Relaxed structures: GeSi2O6

In GeSi2O6, every Si atom was replaced by Ti, Hf or Pb. Each began in the structure of GeSi2O6, and the atoms and the lattice relaxed within its symmetry.

GePb2O6 (C2), relaxed in PBEsol (VASP):
{"group": "C2", "cell": {"a": 10.375, "b": 4.109, "c": 5.851, "beta": 108.16}, "sites": [["Ge", "2a", 0, 0.5573, 0], ["O", "4c", 0.011, 0.3137, 0.2614], ["O", "4c", 0.1526, 0.7564, 0.0164], ["O", "4c", 0.179, 0.8244, 0.5504], ["Pb", "4c", 0.1794, 0.3269, 0.6636]]}
